Relaxed structures from a DFT study of Fe on Si's site in Si3N4 (P63/m)

They can include metastable forms, forms that only their symmetry keeps from distorting, and reference structures, such as a clean host or a free molecule. Many lattices were held, and may come from another functional.

A supercell with the defect (1 Fe, 48 N and 35 Si atoms, charge -2, net moment 4 μB), relaxed in r2SCAN:
84
Lattice="3.8027 -6.5864 5.8111 -7.6053 0 5.8111 -3.8027 -6.5864 -5.8111" pbc="T T T"
N -2.8 -8.741 -2.177
N -6.265 -6.423 -2.154
N -2.4 -4.584 -2.179
N -1.132 -11.032 -0.936
Si -3.585 -9.279 -0.721
N -5.178 -8.565 -0.723
N -8.993 -6.81 -0.747
N -1.461 -6.761 -0.735
Si -6.209 -5.437 -0.73
Si -1.588 -5.045 -0.734
N -4.788 -4.449 -0.668
N -1.38 -1.957 -0.734
Fe -0.303 -10.494 0.727
N -7.602 -8.776 0.71
N -2.799 -8.744 0.727
N 0.004 -8.583 0.744
Si -6.01 -8.106 0.731
Si -8.981 -7.722 0.727
Si -1.392 -7.702 0.732
N -6.196 -6.384 0.736
N -2.397 -4.583 0.738
Si -3.996 -3.92 0.746
N -3.805 -2.201 0.736
Si -2.217 -1.504 0.723
Si -2.441 -12.02 2.201
Si -5.414 -11.659 2.176
N -3.838 -10.987 2.155
Si -3.588 -9.279 2.177
N -5.179 -8.558 2.184
N -8.988 -6.806 2.2
N -1.478 -6.763 2.2
Si -6.216 -5.435 2.187
Si 1.405 -5.416 2.179
Si -9.186 -5.07 2.161
Si -1.579 -5.05 2.191
N -7.576 -4.391 2.214
N -4.802 -4.432 2.187
N 0.013 -4.377 2.185
Si -7.402 -2.679 2.18
Si 0.212 -2.66 2.182
N -1.378 -1.965 2.178
N -1.131 -11.039 2.393
N -6.222 -11.206 3.624
Si -7.821 -10.508 3.614
N -7.602 -8.781 3.626
N -2.803 -8.748 3.632
Si -6.016 -8.113 3.645
Si 1.563 -8.12 3.612
Si -8.983 -7.744 3.648
Si -1.39 -7.748 3.625
N -6.185 -6.381 3.642
N 1.328 -6.414 3.594
N -2.423 -4.598 3.639
Si -4.007 -3.913 3.625
N -6.586 -2.171 3.63
N -3.805 -2.211 3.609
Si -2.219 -1.53 3.639
Si -5.177 -1.16 3.624
Si -0.218 -10.525 3.659
N -0.019 -8.797 3.667
N -3.772 -10.979 5.048
Si -5.38 -11.66 5.095
Si -3.598 -9.267 5.08
N -5.168 -8.545 5.091
N -1.433 -6.799 5.085
Si -6.21 -5.415 5.085
Si 1.365 -5.436 5.055
Si -1.604 -5.074 5.089
N -7.594 -4.377 5.095
N -4.82 -4.386 5.061
N -0.033 -4.4 5.089
Si -7.399 -2.658 5.083
N -6.111 -11.272 6.532
N -2.783 -8.774 6.537
Si -6.03 -8.073 6.539
Si -1.386 -7.751 6.533
N 1.378 -6.382 6.534
N -6.115 -6.328 6.53
N -2.448 -4.63 6.529
Si -4.015 -3.903 6.516
N -6.591 -2.153 6.537
N -4.811 -4.388 7.945
N -5.167 -8.543 7.988
N -1.425 -6.801 7.981

A supercell with the defect (1 Fe, 120 N and 89 Si atoms, charge -2, net moment 4 μB), relaxed in r2SCAN:
210
Lattice="0 -13.1728 0 -11.408 -6.5864 0 0 0 -14.5277" pbc="T T T"
N -9.921 -17.863 -13.801
N -6.585 -15.367 -13.801
N -3.809 -15.369 -13.801
N -11.401 -15.164 -13.801
Si -9.829 -14.656 -13.801
Si -5.196 -14.336 -13.801
N -2.429 -12.963 -13.801
N -9.913 -12.905 -13.801
N -6.27 -11.225 -13.801
Si -7.83 -10.483 -13.801
Fe -0.309 -10.491 -13.801
N -7.605 -8.774 -13.801
N -10.396 -8.74 -13.801
N -2.799 -8.743 -13.801
Si -6.01 -8.107 -13.801
Si -8.983 -7.72 -13.801
Si -1.391 -7.703 -13.801
N -6.188 -6.381 -13.801
N -2.415 -4.588 -13.801
Si -4.007 -3.911 -13.801
Si -2.221 -1.497 -13.801
Si -9.19 -18.245 -12.363
Si -5.419 -11.661 -12.353
N -3.848 -10.985 -12.354
Si -3.585 -9.279 -12.353
Si -7.403 -15.854 -12.347
N -8.966 -15.12 -12.348
N -5.239 -13.388 -12.348
Si -10.017 -11.997 -12.349
Si -2.442 -12.014 -12.325
N -8.631 -10.958 -12.334
Si -11.204 -9.244 -12.348
N -5.181 -8.564 -12.347
N -8.982 -6.809 -12.325
N -1.469 -6.761 -12.328
Si -6.219 -5.433 -12.345
Si -1.594 -5.05 -12.342
N -7.581 -4.393 -12.309
N -4.804 -4.429 -12.349
N 0 -4.376 -12.343
N -1.384 -1.961 -12.344
N -1.139 -11.024 -12.133
N -10.015 -17.784 -10.884
N -6.586 -15.354 -10.89
Si -9.826 -14.696 -10.908
Si -5.19 -14.332 -10.896
N -9.999 -12.96 -10.9
N -2.48 -13.004 -10.866
N -6.244 -11.217 -10.889
Si -7.815 -10.492 -10.886
Si -0.218 -10.515 -10.871
N -10.392 -8.757 -10.889
N -7.597 -8.784 -10.869
N -0.004 -8.779 -10.862
N -2.803 -8.745 -10.89
Si -6.006 -8.111 -10.896
Si -8.979 -7.745 -10.888
Si -1.387 -7.744 -10.903
N -6.18 -6.387 -10.89
N -2.421 -4.592 -10.882
Si -4.015 -3.92 -10.894
N -3.818 -2.211 -10.893
Si -2.232 -1.526 -10.889
Si -9.194 -18.239 -9.447
Si -7.397 -15.851 -9.445
N -8.976 -15.135 -9.444
N -5.225 -13.383 -9.439
Si -10.028 -12.021 -9.446
Si -2.412 -12.022 -9.446
Si -5.389 -11.657 -9.445
N -8.627 -10.998 -9.435
N -3.8 -10.979 -9.437
N -1.004 -11.017 -9.388
Si -11.202 -9.261 -9.443
Si -3.589 -9.264 -9.445
N -5.179 -8.567 -9.437
N -9.007 -6.796 -9.433
N -1.413 -6.792 -9.439
Si -6.223 -5.437 -9.442
Si -1.59 -5.07 -9.441
N -7.597 -4.395 -9.425
N -4.816 -4.423 -9.438
N 0.001 -4.392 -9.435
N -1.38 -1.976 -9.438
N -10.014 -17.786 -7.981
N -11.403 -15.372 -7.976
N -6.585 -15.354 -7.989
Si -9.814 -14.696 -7.993
Si -5.187 -14.331 -7.991
N -9.998 -12.969 -7.99
N -2.403 -12.972 -7.983
N -6.228 -11.207 -7.989
Si -7.813 -10.504 -7.988
Si -0.198 -10.507 -7.976
N -10.392 -8.762 -7.988
N -7.606 -8.788 -7.981
N -2.785 -8.759 -7.988
Si -6.013 -8.114 -7.99
Si -8.986 -7.745 -7.988
Si -1.377 -7.747 -7.992
N -6.19 -6.389 -7.987
N -2.426 -4.618 -7.986
Si -4.01 -3.916 -7.99
N -3.805 -2.199 -7.988
Si -2.215 -1.517 -7.99
Si -9.184 -18.243 -6.537
Si -7.392 -15.852 -6.537
N -8.973 -15.14 -6.537
N -5.217 -13.382 -6.537
Si -10.027 -12.023 -6.537
Si -2.414 -12.021 -6.537
Si -5.389 -11.656 -6.537
N -8.622 -11.005 -6.537
N -3.799 -10.979 -6.537
N -1.01 -11.007 -6.537
Si -11.201 -9.262 -6.537
Si -3.588 -9.263 -6.537
N -5.177 -8.564 -6.537
N -9.009 -6.797 -6.537
N -1.407 -6.795 -6.537
Si -6.217 -5.438 -6.537
Si -1.59 -5.073 -6.537
N -7.592 -4.396 -6.538
N -4.815 -4.418 -6.537
N 0.001 -4.394 -6.538
N -1.378 -1.974 -6.537
N -10.014 -17.786 -5.093
N -11.403 -15.372 -5.098
N -6.585 -15.354 -5.086
Si -9.814 -14.696 -5.081
Si -5.187 -14.331 -5.083
N -9.999 -12.969 -5.085
N -2.403 -12.972 -5.091
N -6.228 -11.207 -5.086
Si -7.813 -10.504 -5.086
Si -0.198 -10.507 -5.099
N -10.392 -8.762 -5.087
N -7.606 -8.788 -5.093
N -2.785 -8.759 -5.087
Si -6.013 -8.114 -5.085
Si -8.986 -7.745 -5.086
Si -1.377 -7.747 -5.082
N -6.19 -6.389 -5.087
N -2.426 -4.618 -5.088
Si -4.01 -3.916 -5.084
N -3.805 -2.199 -5.086
Si -2.215 -1.517 -5.085
N -1.004 -11.017 -3.686
Si -9.194 -18.239 -3.628
Si -7.397 -15.851 -3.629
N -8.976 -15.135 -3.63
N -5.226 -13.383 -3.636
Si -10.028 -12.021 -3.628
Si -2.412 -12.022 -3.628
Si -5.389 -11.657 -3.629
N -8.627 -10.998 -3.639
N -3.8 -10.979 -3.638
Si -11.202 -9.261 -3.632
Si -3.589 -9.264 -3.629
N -5.179 -8.567 -3.638
N -9.007 -6.796 -3.642
N -1.413 -6.792 -3.636
Si -6.223 -5.437 -3.633
Si -1.59 -5.07 -3.633
N -7.597 -4.395 -3.65
N -4.816 -4.423 -3.637
N 0.001 -4.392 -3.64
N -1.38 -1.976 -3.636
N -10.015 -17.784 -2.191
N -6.586 -15.354 -2.184
Si -9.826 -14.696 -2.166
Si -5.19 -14.331 -2.179
N -9.999 -12.96 -2.175
N -2.48 -13.004 -2.209
N -6.244 -11.216 -2.186
Si -7.815 -10.492 -2.188
Si -0.218 -10.515 -2.204
N -10.392 -8.757 -2.186
N -7.597 -8.784 -2.205
N -0.004 -8.779 -2.212
N -2.803 -8.746 -2.184
Si -6.006 -8.111 -2.179
Si -8.979 -7.745 -2.186
Si -1.387 -7.744 -2.171
N -6.18 -6.387 -2.185
N -2.421 -4.592 -2.192
Si -4.015 -3.92 -2.18
N -3.818 -2.211 -2.182
Si -2.232 -1.526 -2.185
N -1.138 -11.025 -0.942
N -7.58 -4.393 -0.766
Si -9.19 -18.245 -0.711
Si -7.403 -15.854 -0.728
N -8.966 -15.12 -0.726
N -5.239 -13.388 -0.726
Si -10.017 -11.997 -0.725
Si -2.442 -12.015 -0.75
Si -5.419 -11.661 -0.721
N -8.631 -10.958 -0.74
N -3.848 -10.985 -0.72
Si -3.585 -9.279 -0.722
Si -11.204 -9.244 -0.726
N -5.181 -8.564 -0.728
N -8.982 -6.809 -0.749
N -1.469 -6.761 -0.746
Si -6.219 -5.433 -0.729
Si -1.594 -5.05 -0.733
N -4.804 -4.429 -0.726
N 0 -4.376 -0.732
N -1.384 -1.961 -0.731

A supercell with the defect (1 Fe, 48 N and 35 Si atoms, charge -2, net moment 4 μB), relaxed in HSE06:
84
Lattice="3.7991 -6.5802 5.8041 -7.5982 0 5.8041 -3.7991 -6.5802 -5.8041" pbc="T T T"
N -2.798 -8.734 -2.174
N -2.402 -4.581 -2.178
N -6.264 -6.425 -2.148
N -1.147 -11.022 -0.938
Si -3.579 -9.276 -0.72
N -5.173 -8.562 -0.721
N -8.983 -6.807 -0.746
N -1.463 -6.755 -0.734
Si -6.205 -5.438 -0.728
Si -1.59 -5.04 -0.733
N -4.785 -4.451 -0.665
N -1.379 -1.958 -0.733
Fe -0.302 -10.487 0.729
N -7.596 -8.771 0.709
N -2.795 -8.741 0.727
N 0.006 -8.566 0.742
Si -6.005 -8.104 0.731
Si -8.972 -7.716 0.727
Si -1.39 -7.694 0.731
N -6.191 -6.384 0.737
N -2.397 -4.579 0.737
Si -3.995 -3.918 0.746
N -3.802 -2.201 0.735
Si -2.216 -1.507 0.722
Si -2.449 -12.018 2.205
Si -5.415 -11.65 2.175
N -3.84 -10.981 2.154
Si -3.584 -9.276 2.175
N -5.174 -8.555 2.182
N -8.977 -6.802 2.199
N -1.48 -6.756 2.198
Si -6.211 -5.436 2.185
Si 1.4 -5.415 2.176
Si -9.173 -5.068 2.161
Si -1.58 -5.045 2.189
N -7.566 -4.39 2.215
N -4.799 -4.432 2.184
N 0.011 -4.375 2.183
Si -7.394 -2.68 2.178
Si 0.213 -2.66 2.179
N -1.377 -1.967 2.175
N -1.142 -11.035 2.394
N -6.222 -11.2 3.623
Si -7.822 -10.502 3.61
N -7.596 -8.778 3.623
N -2.8 -8.743 3.628
Si -6.011 -8.112 3.641
Si 1.56 -8.12 3.607
Si -8.974 -7.739 3.645
Si -1.388 -7.742 3.62
N -6.18 -6.38 3.638
N 1.321 -6.415 3.588
N -2.424 -4.596 3.635
Si -4.007 -3.912 3.62
N -6.579 -2.171 3.627
N -3.802 -2.213 3.604
Si -2.217 -1.537 3.636
Si -5.171 -1.162 3.62
Si -0.226 -10.52 3.656
N -0.022 -8.794 3.662
N -3.767 -10.972 5.04
Si 1.353 -5.438 5.044
Si -5.372 -11.652 5.088
Si -3.594 -9.262 5.074
N -5.161 -8.54 5.085
N -1.434 -6.795 5.079
Si -6.207 -5.413 5.079
Si -1.607 -5.071 5.084
N -7.59 -4.375 5.089
N -4.819 -4.384 5.054
N -0.038 -4.4 5.083
Si -7.391 -2.658 5.077
N -6.095 -11.268 6.526
N -2.78 -8.77 6.53
Si -6.022 -8.065 6.531
Si -1.385 -7.745 6.525
N 1.374 -6.379 6.526
N -6.105 -6.322 6.522
N -2.452 -4.63 6.522
Si -4.016 -3.901 6.507
N -6.585 -2.152 6.529
N -4.81 -4.387 7.935
N -5.161 -8.538 7.978
N -1.425 -6.797 7.971

A supercell with the defect (1 Fe, 48 N and 35 Si atoms, charge -2, net moment 4 μB), relaxed in PBEsol:
84
Lattice="3.8129 -6.6042 5.8211 -7.6259 0 5.8211 -3.8129 -6.6042 -5.8211" pbc="T T T"
N -2.799 -8.763 -2.18
N -6.288 -6.452 -2.162
N -2.413 -4.59 -2.181
N -1.145 -11.056 -0.922
Si -3.583 -9.309 -0.722
N -5.187 -8.601 -0.725
N -9.02 -6.816 -0.746
N -1.457 -6.775 -0.733
Si -6.235 -5.464 -0.735
Si -1.597 -5.052 -0.733
N -4.812 -4.467 -0.674
N -1.376 -1.975 -0.735
Fe -0.329 -10.533 0.731
N -7.626 -8.801 0.71
N -2.803 -8.762 0.729
N 0.001 -8.639 0.743
Si -6.024 -8.142 0.732
Si -9 -7.734 0.729
Si -1.387 -7.726 0.733
N -6.219 -6.414 0.735
N -2.413 -4.592 0.74
Si -4.021 -3.934 0.747
N -3.817 -2.213 0.738
Si -2.221 -1.528 0.724
Si -2.455 -12.065 2.199
Si -5.434 -11.681 2.18
N -3.848 -11.019 2.157
Si -3.587 -9.309 2.18
N -5.187 -8.592 2.188
N -9.013 -6.812 2.203
N -1.473 -6.778 2.202
Si -6.244 -5.463 2.19
Si 1.401 -5.445 2.187
Si -9.22 -5.07 2.164
Si -1.588 -5.058 2.195
N -4.828 -4.451 2.191
N -7.6 -4.406 2.217
N 0.012 -4.393 2.19
Si -7.411 -2.691 2.184
Si 0.224 -2.673 2.186
N -1.376 -1.985 2.182
N -1.138 -11.072 2.382
N -6.247 -11.228 3.632
Si -7.852 -10.533 3.625
N -7.624 -8.805 3.629
N -2.799 -8.773 3.638
Si 1.573 -8.155 3.62
Si -1.384 -7.762 3.632
N -6.208 -6.411 3.648
N 1.33 -6.442 3.607
N -2.438 -4.607 3.645
Si -4.032 -3.926 3.631
N -6.593 -2.178 3.637
N -3.818 -2.22 3.616
Si -2.222 -1.55 3.645
Si -5.184 -1.155 3.631
Si -0.228 -10.552 3.662
N -0.018 -8.823 3.675
Si -6.028 -8.148 3.651
Si -9.001 -7.757 3.653
Si -5.404 -11.677 5.107
N -3.786 -11.012 5.058
Si -3.597 -9.297 5.089
N -5.175 -8.578 5.099
N -1.435 -6.811 5.094
Si 1.361 -5.46 5.071
Si -6.237 -5.445 5.096
Si -1.614 -5.08 5.099
N -7.616 -4.393 5.106
N -4.846 -4.405 5.072
N -0.034 -4.415 5.1
Si -7.407 -2.672 5.093
N -6.151 -11.276 6.545
N -2.78 -8.8 6.549
Si -1.382 -7.766 6.545
N -6.141 -6.365 6.545
N 1.373 -6.418 6.545
N -2.465 -4.636 6.541
Si -4.041 -3.913 6.528
N -6.599 -2.16 6.549
Si -6.045 -8.118 6.551
N -5.174 -8.576 8.003
N -1.428 -6.811 7.995
N -4.836 -4.404 7.964
